Relaxed structures: SrCa3Te2S2

Biaxial strain was applied to SrCa3Te2S2 in the (001) plane. Positive strain is tensile. Indices refer to the conventional cell of the ordered crystal (Cmmm). The atoms and the rest of the lattice relaxed, so that the only stress is the imposed one.

SrCa3Te2S2 (Cmmm), -1.5% biaxial strain in the (001) plane, relaxed in r2SCAN:
{"group": "Cmmm", "cell": {"a": 8.536, "b": 12.248, "c": 4.374}, "sites": [["Ca", "2b", 0, 0.5, 0], ["Ca", "4f", 0.25, 0.25, 0.5], ["S", "4h", 0.2428, 0.5, 0.5], ["Sr", "2a", 0, 0, 0], ["Te", "4i", 0, 0.2552, 0]]}

SrCa3Te2S2 (Cmmm), -1.5% biaxial strain in the (001) plane, relaxed in PBEsol:
{"group": "Cmmm", "cell": {"a": 8.427, "b": 12.094, "c": 4.32}, "sites": [["Ca", "2b", 0, 0.5, 0], ["Ca", "4f", 0.25, 0.25, 0.5], ["S", "4h", 0.2426, 0.5, 0.5], ["Sr", "2a", 0, 0, 0], ["Te", "4i", 0, 0.2552, 0]]}

SrCa3Te2S2 (Cmmm), -0.75% biaxial strain in the (001) plane, relaxed in r2SCAN:
{"group": "Cmmm", "cell": {"a": 8.601, "b": 12.342, "c": 4.353}, "sites": [["Ca", "2b", 0, 0.5, 0], ["Ca", "4f", 0.25, 0.25, 0.5], ["S", "4h", 0.2427, 0.5, 0.5], ["Sr", "2a", 0, 0, 0], ["Te", "4i", 0, 0.2551, 0]]}

SrCa3Te2S2 (Cmmm), -0.75% biaxial strain in the (001) plane, relaxed in PBEsol:
{"group": "Cmmm", "cell": {"a": 8.491, "b": 12.186, "c": 4.299}, "sites": [["Ca", "2b", 0, 0.5, 0], ["Ca", "4f", 0.25, 0.25, 0.5], ["S", "4h", 0.2425, 0.5, 0.5], ["Sr", "2a", 0, 0, 0], ["Te", "4i", 0, 0.2552, 0]]}

SrCa3Te2S2 (Cmmm), +0.75% biaxial strain in the (001) plane, relaxed in r2SCAN:
{"group": "Cmmm", "cell": {"a": 8.731, "b": 12.528, "c": 4.315}, "sites": [["Ca", "2b", 0, 0.5, 0], ["Ca", "4f", 0.25, 0.25, 0.5], ["S", "4h", 0.2425, 0.5, 0.5], ["Sr", "2a", 0, 0, 0], ["Te", "4i", 0, 0.255, 0]]}

SrCa3Te2S2 (Cmmm), +0.75% biaxial strain in the (001) plane, relaxed in PBEsol:
{"group": "Cmmm", "cell": {"a": 8.619, "b": 12.37, "c": 4.259}, "sites": [["Ca", "2b", 0, 0.5, 0], ["Ca", "4f", 0.25, 0.25, 0.5], ["S", "4h", 0.2424, 0.5, 0.5], ["Sr", "2a", 0, 0, 0], ["Te", "4i", 0, 0.255, 0]]}

SrCa3Te2S2 (Cmmm), +1.5% biaxial strain in the (001) plane, relaxed in r2SCAN:
{"group": "Cmmm", "cell": {"a": 8.796, "b": 12.622, "c": 4.296}, "sites": [["Ca", "2b", 0, 0.5, 0], ["Ca", "4f", 0.25, 0.25, 0.5], ["S", "4h", 0.2424, 0.5, 0.5], ["Sr", "2a", 0, 0, 0], ["Te", "4i", 0, 0.2549, 0]]}

SrCa3Te2S2 (Cmmm), +1.5% biaxial strain in the (001) plane, relaxed in PBEsol:
{"group": "Cmmm", "cell": {"a": 8.683, "b": 12.462, "c": 4.24}, "sites": [["Ca", "2b", 0, 0.5, 0], ["Ca", "4f", 0.25, 0.25, 0.5], ["S", "4h", 0.2423, 0.5, 0.5], ["Sr", "2a", 0, 0, 0], ["Te", "4i", 0, 0.2549, 0]]}

SrCa3Te2S2 (Cmmm), +1.5% biaxial strain in the (001) plane, other dimensions held, relaxed in r2SCAN:
{"group": "Cmmm", "cell": {"a": 8.796, "b": 12.622, "c": 4.334}, "sites": [["Ca", "2b", 0, 0.5, 0], ["Ca", "4f", 0.25, 0.25, 0.5], ["S", "4h", 0.2426, 0.5, 0.5], ["Sr", "2a", 0, 0, 0], ["Te", "4i", 0, 0.2549, 0]]}

SrCa3Te2S2 (Cmmm), +1.5% biaxial strain in the (001) plane, other dimensions held, relaxed in PBEsol:
{"group": "Cmmm", "cell": {"a": 8.683, "b": 12.462, "c": 4.279}, "sites": [["Ca", "2b", 0, 0.5, 0], ["Ca", "4f", 0.25, 0.25, 0.5], ["S", "4h", 0.2425, 0.5, 0.5], ["Sr", "2a", 0, 0, 0], ["Te", "4i", 0, 0.255, 0]]}
